Relaxed structures: Ta3Mn

In Ta3Mn, one Ta atom in 24 was replaced by Ti, Nb or W. All runs used one cell of 32 atoms, in which the atoms and the lattice relaxed.

Ta3Mn (Pm-3n), relaxed in r2SCAN:
{"group": "Pm-3n", "cell": {"a": 5.067}, "sites": [["Mn", "2a", 0, 0, 0], ["Ta", "6d", 0, 0.25, 0.5]]}

Ta3Mn (Pm-3n), relaxed in PBEsol:
{"group": "Pm-3n", "cell": {"a": 5.04}, "sites": [["Mn", "2a", 0, 0, 0], ["Ta", "6d", 0, 0.25, 0.5]]}

Ta3Mn (Pm-3n), relaxed in r2SCAN+rVV10:
{"group": "Pm-3n", "cell": {"a": 5.053}, "sites": [["Mn", "2a", 0, 0, 0], ["Ta", "6d", 0, 0.25, 0.5]]}

Nb substituting for Ta in Ta3Mn (Pm-3n), 1 in 24, relaxed in r2SCAN:
{"group": "I-4m2", "cell": {"a": 10.144, "c": 10.115}, "sites": [["Mn", "8i", 0, 0.2491, 0.875], ["Mn", "8i", 0, 0.2504, 0.3752], ["Nb", "2d", 0, 0.5, 0.75], ["Ta", "2a", 0, 0, 0], ["Ta", "2b", 0, 0, 0.5], ["Ta", "2c", 0, 0.5, 0.25], ["Ta", "4e", 0, 0, 0.2495], ["Ta", "4f", 0, 0.5, 0.5026], ["Ta", "16j", 0.1249, 0.2504, 0.1247], ["Ta", "16j", 0.1252, 0.2487, 0.6252]]}

Nb substituting for Ta in Ta3Mn (Pm-3n), 1 in 24, relaxed in PBEsol:
{"group": "I-4m2", "cell": {"a": 10.087, "c": 10.061}, "sites": [["Mn", "8i", 0, 0.2493, 0.875], ["Mn", "8i", 0, 0.2503, 0.3752], ["Nb", "2d", 0, 0.5, 0.75], ["Ta", "2a", 0, 0, 0], ["Ta", "2b", 0, 0, 0.5], ["Ta", "2c", 0, 0.5, 0.25], ["Ta", "4e", 0, 0, 0.2497], ["Ta", "4f", 0, 0.5, 0.5023], ["Ta", "16j", 0.1249, 0.2503, 0.1248], ["Ta", "16j", 0.1251, 0.249, 0.6251]]}

Nb substituting for Ta in Ta3Mn (Pm-3n), 1 in 24, relaxed in r2SCAN+rVV10:
{"group": "I-4m2", "cell": {"a": 10.116, "c": 10.087}, "sites": [["Mn", "8i", 0, 0.2491, 0.875], ["Mn", "8i", 0, 0.2504, 0.3752], ["Nb", "2d", 0, 0.5, 0.75], ["Ta", "2a", 0, 0, 0], ["Ta", "2b", 0, 0, 0.5], ["Ta", "2c", 0, 0.5, 0.25], ["Ta", "4e", 0, 0, 0.2495], ["Ta", "4f", 0, 0.5, 0.5025], ["Ta", "16j", 0.1249, 0.2504, 0.1247], ["Ta", "16j", 0.1252, 0.2487, 0.6252]]}

W substituting for Ta in Ta3Mn (Pm-3n), 1 in 24, relaxed in r2SCAN:
{"group": "I-4m2", "cell": {"a": 10.119, "c": 10.117}, "sites": [["Mn", "8i", 0, 0.2505, 0.375], ["Mn", "8i", 0, 0.2517, 0.8742], ["Ta", "2a", 0, 0, 0], ["Ta", "2b", 0, 0, 0.5], ["Ta", "2c", 0, 0.5, 0.25], ["Ta", "4e", 0, 0, 0.2496], ["Ta", "4f", 0, 0.5, 0.5034], ["Ta", "16j", 0.1248, 0.2506, 0.6254], ["Ta", "16j", 0.1251, 0.2506, 0.1246], ["W", "2d", 0, 0.5, 0.75]]}

W substituting for Ta in Ta3Mn (Pm-3n), 1 in 24, relaxed in PBEsol:
{"group": "I-4m2", "cell": {"a": 10.065, "c": 10.064}, "sites": [["Mn", "8i", 0, 0.2503, 0.3749], ["Mn", "8i", 0, 0.2518, 0.8743], ["Ta", "2a", 0, 0, 0], ["Ta", "2b", 0, 0, 0.5], ["Ta", "2c", 0, 0.5, 0.25], ["Ta", "4e", 0, 0, 0.2498], ["Ta", "4f", 0, 0.5, 0.5029], ["Ta", "16j", 0.1248, 0.2508, 0.6253], ["Ta", "16j", 0.1251, 0.2504, 0.1247], ["W", "2d", 0, 0.5, 0.75]]}

W substituting for Ta in Ta3Mn (Pm-3n), 1 in 24, relaxed in r2SCAN+rVV10:
{"group": "I-4m2", "cell": {"a": 10.09, "c": 10.089}, "sites": [["Mn", "8i", 0, 0.2505, 0.375], ["Mn", "8i", 0, 0.2517, 0.8742], ["Ta", "2a", 0, 0, 0], ["Ta", "2b", 0, 0, 0.5], ["Ta", "2c", 0, 0.5, 0.25], ["Ta", "4e", 0, 0, 0.2496], ["Ta", "4f", 0, 0.5, 0.5033], ["Ta", "16j", 0.1248, 0.2506, 0.6254], ["Ta", "16j", 0.1251, 0.2506, 0.1246], ["W", "2d", 0, 0.5, 0.75]]}
